Relaxed structures: Bi2Sb4S2Te7

One point defect at a time was put into Bi2Sb4S2Te7: S vacancy (3-fold site); Bi vacancy (next to 6 Te). The perfect cell has 45 atoms. Its lattice was held, and the atoms relaxed.

Bi2Sb4S2Te7 (P3m1), relaxed in r2SCAN+D3(BJ):
{"group": "P3m1", "cell": {"a": 4.231, "c": 30.322}, "sites": [["Bi", "1c", "2/3", "1/3", 0.0612], ["Bi", "1c", "2/3", "1/3", 0.2814], ["S", "1a", 0, 0, 0.7789], ["S", "1b", "1/3", "2/3", 0.339], ["Sb", "1a", 0, 0, 0.3923], ["Sb", "1a", 0, 0, 0.6066], ["Sb", "1b", "1/3", "2/3", 0.7388], ["Sb", "1b", "1/3", "2/3", 0.9256], ["Te", "1a", 0, 0, 0.2226], ["Te", "1a", 0, 0, 0.9919], ["Te", "1b", "1/3", "2/3", 0.1205], ["Te", "1b", "1/3", "2/3", 0.5496], ["Te", "1c", "2/3", "1/3", 0.4487], ["Te", "1c", "2/3", "1/3", 0.6731], ["Te", "1c", "2/3", "1/3", 0.8697]]}

Bi2Sb4S2Te7 (P3m1), relaxed in rVV10:
{"group": "P3m1", "cell": {"a": 4.33, "c": 30.063}, "sites": [["Bi", "1c", "2/3", "1/3", 0.0632], ["Bi", "1c", "2/3", "1/3", 0.2798], ["S", "1a", 0, 0, 0.7821], ["S", "1b", "1/3", "2/3", 0.3386], ["Sb", "1a", 0, 0, 0.3934], ["Sb", "1a", 0, 0, 0.6046], ["Sb", "1b", "1/3", "2/3", 0.7406], ["Sb", "1b", "1/3", "2/3", 0.9239], ["Te", "1a", 0, 0, 0.2197], ["Te", "1a", 0, 0, 0.9927], ["Te", "1b", "1/3", "2/3", 0.1238], ["Te", "1b", "1/3", "2/3", 0.5464], ["Te", "1c", "2/3", "1/3", 0.4512], ["Te", "1c", "2/3", "1/3", 0.6733], ["Te", "1c", "2/3", "1/3", 0.8668]]}

A neutral S vacancy (3-fold site) in Bi2Sb4S2Te7 (P3m1), 45-atom cell, relaxed in r2SCAN+D3(BJ):
{"group": "P31m", "cell": {"a": 7.328, "c": 30.322}, "sites": [["Bi", "3c", 0, 0.6655, 0.9411], ["Bi", "3c", 0, 0.6667, 0.7183], ["S", "2b", "1/3", "2/3", 0.2224], ["S", "3c", 0, 0.3338, 0.6605], ["Sb", "1a", 0, 0, 0.3857], ["Sb", "1a", 0, 0, 0.6068], ["Sb", "2b", "1/3", "2/3", 0.3934], ["Sb", "2b", "1/3", "2/3", 0.6068], ["Sb", "3c", 0, 0.3323, 0.0771], ["Sb", "3c", 0, 0.3353, 0.2591], ["Te", "1a", 0, 0, 0.0114], ["Te", "1a", 0, 0, 0.7772], ["Te", "2b", "1/3", "2/3", 0.0104], ["Te", "2b", "1/3", "2/3", 0.7771], ["Te", "3c", 0, 0.3334, 0.8818], ["Te", "3c", 0, 0.3375, 0.4479], ["Te", "3c", 0, 0.6672, 0.5504], ["Te", "3c", 0, 0.6708, 0.3241], ["Te", "3c", 0, 0.6709, 0.1332]]}

A neutral S vacancy (3-fold site) in Bi2Sb4S2Te7 (P3m1), 45-atom cell, relaxed in rVV10:
{"group": "P31m", "cell": {"a": 7.5, "c": 30.063}, "sites": [["Bi", "3c", 0, 0.6658, 0.9386], ["Bi", "3c", 0, 0.6666, 0.7198], ["S", "2b", "1/3", "2/3", 0.2191], ["S", "3c", 0, 0.3323, 0.6607], ["Sb", "1a", 0, 0, 0.3901], ["Sb", "1a", 0, 0, 0.6058], ["Sb", "2b", "1/3", "2/3", 0.3955], ["Sb", "2b", "1/3", "2/3", 0.6056], ["Sb", "3c", 0, 0.3327, 0.0783], ["Sb", "3c", 0, 0.3368, 0.2579], ["Te", "1a", 0, 0, 0.0101], ["Te", "1a", 0, 0, 0.7799], ["Te", "2b", "1/3", "2/3", 0.0094], ["Te", "2b", "1/3", "2/3", 0.7799], ["Te", "3c", 0, 0.3331, 0.8779], ["Te", "3c", 0, 0.3353, 0.4517], ["Te", "3c", 0, 0.6664, 0.5477], ["Te", "3c", 0, 0.6696, 0.3241], ["Te", "3c", 0, 0.6719, 0.1357]]}

A neutral Bi vacancy (next to 6 Te) in Bi2Sb4S2Te7 (P3m1), 45-atom cell, relaxed in r2SCAN+D3(BJ):
{"group": "P31m", "cell": {"a": 7.328, "c": 30.322}, "sites": [["Bi", "1a", 0, 0, 0.7225], ["Bi", "2b", "1/3", "2/3", 0.7226], ["Bi", "2b", "1/3", "2/3", 0.9271], ["S", "3c", 0, 0.3557, 0.2198], ["S", "3c", 0, 0.6677, 0.6639], ["Sb", "3c", 0, 0.3215, 0.3964], ["Sb", "3c", 0, 0.3327, 0.611], ["Sb", "3c", 0, 0.6477, 0.2613], ["Sb", "3c", 0, 0.6605, 0.0673], ["Te", "1a", 0, 0, 0.1248], ["Te", "1a", 0, 0, 0.3334], ["Te", "1a", 0, 0, 0.5547], ["Te", "2b", "1/3", "2/3", 0.1255], ["Te", "2b", "1/3", "2/3", 0.3261], ["Te", "2b", "1/3", "2/3", 0.5542], ["Te", "3c", 0, 0.3251, 0.0065], ["Te", "3c", 0, 0.335, 0.7812], ["Te", "3c", 0, 0.6699, 0.4534], ["Te", "3c", 0, 0.6901, 0.8782]]}

A neutral Bi vacancy (next to 6 Te) in Bi2Sb4S2Te7 (P3m1), 45-atom cell, relaxed in rVV10:
{"group": "P31m", "cell": {"a": 7.5, "c": 30.063}, "sites": [["Bi", "1a", 0, 0, 0.7246], ["Bi", "2b", "1/3", "2/3", 0.7242], ["Bi", "2b", "1/3", "2/3", 0.9286], ["S", "3c", 0, 0.3519, 0.2162], ["S", "3c", 0, 0.6694, 0.6644], ["Sb", "3c", 0, 0.3231, 0.3971], ["Sb", "3c", 0, 0.3325, 0.6098], ["Sb", "3c", 0, 0.6504, 0.2586], ["Sb", "3c", 0, 0.6585, 0.0686], ["Te", "1a", 0, 0, 0.1275], ["Te", "1a", 0, 0, 0.3315], ["Te", "1a", 0, 0, 0.5519], ["Te", "2b", "1/3", "2/3", 0.128], ["Te", "2b", "1/3", "2/3", 0.3254], ["Te", "2b", "1/3", "2/3", 0.5516], ["Te", "3c", 0, 0.325, 0.0048], ["Te", "3c", 0, 0.3376, 0.7845], ["Te", "3c", 0, 0.6688, 0.4554], ["Te", "3c", 0, 0.6976, 0.8779]]}
